Relaxed structures: In8PAs3Sb4

The amount of Cd in In8PAs3Sb4 was varied, by putting it in place of one In atom (site 5 of 8) in cells of 32 and 16 atoms. In each cell the atoms and the lattice relaxed.

In8PAs3Sb4 (Pmm2), relaxed in PBEsol (our DFT code):
{"group": "Pmm2", "cell": {"a": 4.446, "b": 4.448, "c": 25.016}, "sites": [["As", "1a", 0, 0, 0.5068], ["As", "1d", 0.5, 0.5, 0.3897], ["As", "1d", 0.5, 0.5, 0.6237], ["In", "1b", 0, 0.5, 0.1961], ["In", "1b", 0, 0.5, 0.4484], ["In", "1b", 0, 0.5, 0.6819], ["In", "1b", 0, 0.5, 0.9256], ["In", "1c", 0.5, 0, 0.0608], ["In", "1c", 0.5, 0, 0.3311], ["In", "1c", 0.5, 0, 0.5654], ["In", "1c", 0.5, 0, 0.7908], ["P", "1a", 0, 0, 0.7363], ["Sb", "1a", 0, 0, 0.2633], ["Sb", "1a", 0, 0, 0.9933], ["Sb", "1d", 0.5, 0.5, 0.1284], ["Sb", "1d", 0.5, 0.5, 0.8584]]}

In8PAs3Sb4 (Pmm2), relaxed in LDA (VASP):
{"group": "Pmm2", "cell": {"a": 4.408, "b": 4.409, "c": 24.792}, "sites": [["As", "1a", 0, 0, 0.5067], ["As", "1d", 0.5, 0.5, 0.3897], ["As", "1d", 0.5, 0.5, 0.6237], ["In", "1b", 0, 0.5, 0.1961], ["In", "1b", 0, 0.5, 0.4484], ["In", "1b", 0, 0.5, 0.6819], ["In", "1b", 0, 0.5, 0.9257], ["In", "1c", 0.5, 0, 0.0609], ["In", "1c", 0.5, 0, 0.331], ["In", "1c", 0.5, 0, 0.5653], ["In", "1c", 0.5, 0, 0.7909], ["P", "1a", 0, 0, 0.7364], ["Sb", "1a", 0, 0, 0.2633], ["Sb", "1a", 0, 0, 0.9933], ["Sb", "1d", 0.5, 0.5, 0.1284], ["Sb", "1d", 0.5, 0.5, 0.8585]]}

In8PAs3Sb4 (Pmm2), relaxed in optPBE-vdW (VASP):
{"group": "Pmm2", "cell": {"a": 4.541, "b": 4.542, "c": 25.565}, "sites": [["As", "1a", 0, 0, 0.5069], ["As", "1d", 0.5, 0.5, 0.3895], ["As", "1d", 0.5, 0.5, 0.6239], ["In", "1b", 0, 0.5, 0.1959], ["In", "1b", 0, 0.5, 0.4484], ["In", "1b", 0, 0.5, 0.6821], ["In", "1b", 0, 0.5, 0.9256], ["In", "1c", 0.5, 0, 0.0607], ["In", "1c", 0.5, 0, 0.3307], ["In", "1c", 0.5, 0, 0.5655], ["In", "1c", 0.5, 0, 0.7911], ["P", "1a", 0, 0, 0.7365], ["Sb", "1a", 0, 0, 0.2631], ["Sb", "1a", 0, 0, 0.9932], ["Sb", "1d", 0.5, 0.5, 0.1282], ["Sb", "1d", 0.5, 0.5, 0.8585]]}

In8PAs3Sb4 (Pmm2), relaxed in HSE06 (our DFT code):
{"group": "Pmm2", "cell": {"a": 4.462, "b": 4.464, "c": 25.04}, "sites": [["As", "1a", 0, 0, 0.4934], ["As", "1d", 0.5, 0.5, 0.3763], ["As", "1d", 0.5, 0.5, 0.6108], ["In", "1b", 0, 0.5, 0.2081], ["In", "1b", 0, 0.5, 0.4348], ["In", "1b", 0, 0.5, 0.6699], ["In", "1b", 0, 0.5, 0.9391], ["In", "1c", 0.5, 0, 0.0738], ["In", "1c", 0.5, 0, 0.3179], ["In", "1c", 0.5, 0, 0.5521], ["In", "1c", 0.5, 0, 0.8044], ["P", "1a", 0, 0, 0.2632], ["Sb", "1a", 0, 0, 0.0064], ["Sb", "1a", 0, 0, 0.737], ["Sb", "1d", 0.5, 0.5, 0.141], ["Sb", "1d", 0.5, 0.5, 0.8717]]}

Cd substituting for In (site 5 of 8) in In8PAs3Sb4 (Pmm2), 6.25% Cd, relaxed in r2SCAN (our DFT code):
32
Lattice="-4.4627 4.4627 0 4.4627 4.4627 0 0 -4.4627 -25.1431" pbc="T T T"
Sb 0 -0.003 -24.971
Sb 0 4.465 -24.971
In -2.231 0 -23.256
In 2.231 0 -23.256
Sb -2.225 2.231 -21.573
Sb 2.225 2.231 -21.573
In 0 -2.231 -19.855
In 0 2.231 -19.832
P 0 -0.01 -18.497
P 0 4.473 -18.497
In -2.231 0 -17.088
In 2.231 0 -17.088
As -2.228 2.231 -15.658
As 2.228 2.231 -15.658
Cd 0 -2.231 -14.211
In 0 2.231 -14.214
As 0 0.005 -12.761
As 0 4.458 -12.761
In -2.231 4.463 -11.328
In 2.231 4.463 -11.328
As -2.242 2.231 -9.816
As 2.242 2.231 -9.816
In 0 2.231 -8.377
In 0 6.694 -8.352
Sb 0 0.007 -6.635
Sb 0 4.456 -6.635
In -2.231 4.463 -4.947
In 2.231 4.463 -4.947
Sb -2.234 2.231 -3.234
Sb 2.234 2.231 -3.234
In 0 2.231 -1.534
In 0 6.694 -1.526

Cd substituting for In (site 5 of 8) in In8PAs3Sb4 (Pmm2), 6.25% Cd, relaxed in PBEsol (our DFT code):
32
Lattice="-4.4433 4.4421 0 4.4433 4.4421 0 0 -4.4421 -24.9947" pbc="T T T"
Sb 0 -0.003 -24.821
Sb 0 4.445 -24.821
In -2.222 0 -23.117
In 2.222 0 -23.117
Sb -2.215 2.221 -21.441
Sb 2.215 2.221 -21.441
In 0 -2.221 -19.734
In 0 2.221 -19.712
P 0 -0.009 -18.384
P 0 4.451 -18.384
In -2.222 0 -16.991
In 2.222 0 -16.991
As -2.228 2.221 -15.559
As 2.228 2.221 -15.559
Cd 0 -2.221 -14.13
In 0 2.221 -14.134
As 0 -0.004 -12.697
As 0 4.447 -12.697
In -2.222 4.442 -11.265
In 2.222 4.442 -11.265
As -2.231 2.221 -9.763
As 2.231 2.221 -9.763
In 0 2.221 -8.328
In 0 6.663 -8.304
Sb 0 0.006 -6.597
Sb 0 4.436 -6.597
In -2.222 4.442 -4.917
In 2.222 4.442 -4.917
Sb -2.224 2.221 -3.213
Sb 2.224 2.221 -3.213
In 0 2.221 -1.524
In 0 6.663 -1.516

Cd substituting for In (site 5 of 8) in In8PAs3Sb4 (Pmm2), 6.25% Cd, relaxed in LDA (VASP):
32
Lattice="-4.4029 4.4021 0 4.4029 4.4021 0 0 -4.4021 -24.7588" pbc="T T T"
Sb 0 -0.003 -24.588
Sb 0 4.405 -24.588
In -2.201 0 -22.901
In 2.201 0 -22.901
Sb -2.195 2.201 -21.241
Sb 2.195 2.201 -21.241
In 0 -2.201 -19.551
In 0 2.201 -19.529
P 0 -0.009 -18.212
P 0 4.411 -18.212
In -2.201 0 -16.83
In 2.201 0 -16.83
As -2.21 2.201 -15.411
As 2.21 2.201 -15.411
Cd 0 -2.201 -13.996
In 0 2.201 -13.999
As 0 -0.006 -12.578
As 0 4.408 -12.578
In -2.201 4.402 -11.157
In 2.201 4.402 -11.157
As -2.211 2.201 -9.67
As 2.211 2.201 -9.67
In 0 2.201 -8.247
In 0 6.603 -8.222
Sb 0 0.007 -6.533
Sb 0 4.395 -6.533
In -2.201 4.402 -4.869
In 2.201 4.402 -4.869
Sb -2.204 2.201 -3.183
Sb 2.204 2.201 -3.183
In 0 2.201 -1.51
In 0 6.603 -1.501

Cd substituting for In (site 5 of 8) in In8PAs3Sb4 (Pmm2), 6.25% Cd, relaxed in optPBE-vdW (VASP):
32
Lattice="-4.5395 4.5383 0 4.5395 4.5383 0 0 -4.5383 -25.5512" pbc="T T T"
Sb 0 -0.004 -25.372
Sb 0 4.542 -25.372
In -2.27 0 -23.632
In 2.27 0 -23.632
Sb -2.263 2.269 -21.923
Sb 2.263 2.269 -21.923
In 0 -2.269 -20.184
In 0 2.269 -20.16
P 0 -0.01 -18.804
P 0 4.548 -18.804
In -2.27 0 -17.379
In 2.27 0 -17.379
As -2.27 2.269 -15.918
As 2.27 2.269 -15.918
In 0 2.269 -14.453
Cd 0 -2.269 -14.449
As 0 0.002 -12.975
As 0 4.536 -12.975
In -2.27 4.538 -11.511
In 2.27 4.538 -11.511
As -2.281 2.269 -9.972
As 2.281 2.269 -9.972
In 0 2.269 -8.504
In 0 6.807 -8.475
Sb 0 0.008 -6.735
Sb 0 4.53 -6.735
In -2.27 4.538 -5.02
In 2.27 4.538 -5.02
Sb -2.274 2.269 -3.28
Sb 2.274 2.269 -3.28
In 0 2.269 -1.557
In 0 6.807 -1.545

Cd substituting for In (site 5 of 8) in In8PAs3Sb4 (Pmm2), 6.25% Cd, relaxed in HSE06 (our DFT code):
32
Lattice="-4.4676 4.4497 0 4.4676 4.4497 0 0 -4.4497 -25.1319" pbc="T T T"
Sb 0 -0.002 -24.955
Sb 0 4.452 -24.955
In -2.234 0 -23.249
In 2.234 0 -23.249
Sb -2.228 2.225 -21.564
Sb 2.228 2.225 -21.564
In 0 -2.225 -19.856
In 0 2.225 -19.834
P 0 -0.01 -18.497
P 0 4.459 -18.497
In -2.234 0 -17.09
In 2.234 0 -17.09
As -2.229 2.225 -15.658
As 2.229 2.225 -15.658
Cd 0 -2.225 -14.217
In 0 2.225 -14.225
As 0 0.009 -12.749
As 0 4.441 -12.749
In -2.234 4.45 -11.331
In 2.234 4.45 -11.331
As -2.244 2.225 -9.801
As 2.244 2.225 -9.801
In 0 2.225 -8.371
In 0 6.675 -8.348
Sb 0 0.006 -6.616
Sb 0 4.443 -6.616
In -2.234 4.45 -4.94
In 2.234 4.45 -4.94
Sb -2.236 2.225 -3.219
Sb 2.236 2.225 -3.219
In 0 2.225 -1.53
In 0 6.675 -1.523

Cd substituting for In (site 5 of 8) in In8PAs3Sb4 (Pmm2), 12.5% Cd, relaxed in r2SCAN (our DFT code) (doubtful):
16
Lattice="0 -4.4572 0 -4.4615 0 0 0 0 -25.145" pbc="T T T"
Sb 0 0 -24.972
In -2.231 0 -23.26
Sb -2.231 -2.229 -21.573
In 0 -2.229 -19.845
P 0 0 -18.499
In -2.231 0 -17.08
As -2.231 -2.229 -15.661
Cd 0 -2.229 -14.221
As 0 0 -12.758
In -2.231 0 -11.343
As -2.231 -2.229 -9.817
In 0 -2.229 -8.365
Sb 0 0 -6.634
In -2.231 0 -4.943
Sb -2.231 -2.229 -3.231
In 0 -2.229 -1.529

Cd substituting for In (site 5 of 8) in In8PAs3Sb4 (Pmm2), 12.5% Cd, relaxed in PBEsol (our DFT code) (doubtful: the k-mesh, or the interpolation on it, may be too coarse):
16
Lattice="0 -4.4326 0 -4.4371 0 0 0 0 -24.9923" pbc="T T T"
Sb 0 0 -24.816
In -2.219 0 -23.113
Sb -2.219 -2.216 -21.433
In 0 -2.216 -19.715
P 0 0 -18.376
In -2.219 0 -16.971
As -2.219 -2.216 -15.549
Cd 0 -2.216 -14.137
As 0 0 -12.705
In -2.219 0 -11.286
As -2.219 -2.216 -9.77
In 0 -2.216 -8.321
Sb 0 0 -6.598
In -2.219 0 -4.915
Sb -2.219 -2.216 -3.211
In 0 -2.216 -1.518

Cd substituting for In (site 5 of 8) in In8PAs3Sb4 (Pmm2), 12.5% Cd, relaxed in LDA (VASP) (doubtful: the k-mesh, or the interpolation on it, may be too coarse):
16
Lattice="0 -4.3943 0 -4.3997 0 0 0 0 -24.7512" pbc="T T T"
Sb 0 0 -24.577
In -2.2 0 -22.891
Sb -2.2 -2.197 -21.226
In 0 -2.197 -19.526
P 0 0 -18.196
In -2.2 0 -16.804
As -2.2 -2.197 -15.393
Cd 0 -2.197 -14
As 0 0 -12.585
In -2.2 0 -11.179
As -2.2 -2.197 -9.678
In 0 -2.197 -8.241
Sb 0 0 -6.536
In -2.2 0 -4.868
Sb -2.2 -2.197 -3.181
In 0 -2.197 -1.504

Cd substituting for In (site 5 of 8) in In8PAs3Sb4 (Pmm2), 12.5% Cd, relaxed in optPBE-vdW (VASP) (doubtful: the k-mesh, or the interpolation on it, may be too coarse):
16
Lattice="0 -4.5279 0 -4.5252 0 0 0 0 -25.6836" pbc="T T T"
Sb 0 0 -25.508
In -2.263 0 -23.758
Sb -2.263 -2.264 -22.045
In 0 -2.264 -20.282
P 0 0 -18.913
In -2.263 0 -17.471
As -2.263 -2.264 -16.013
Cd 0 -2.264 -14.523
As 0 0 -13.031
In -2.263 0 -11.572
As -2.263 -2.264 -10.014
In 0 -2.264 -8.527
Sb 0 0 -6.762
In -2.263 0 -5.04
Sb -2.263 -2.264 -3.294
In 0 -2.264 -1.557
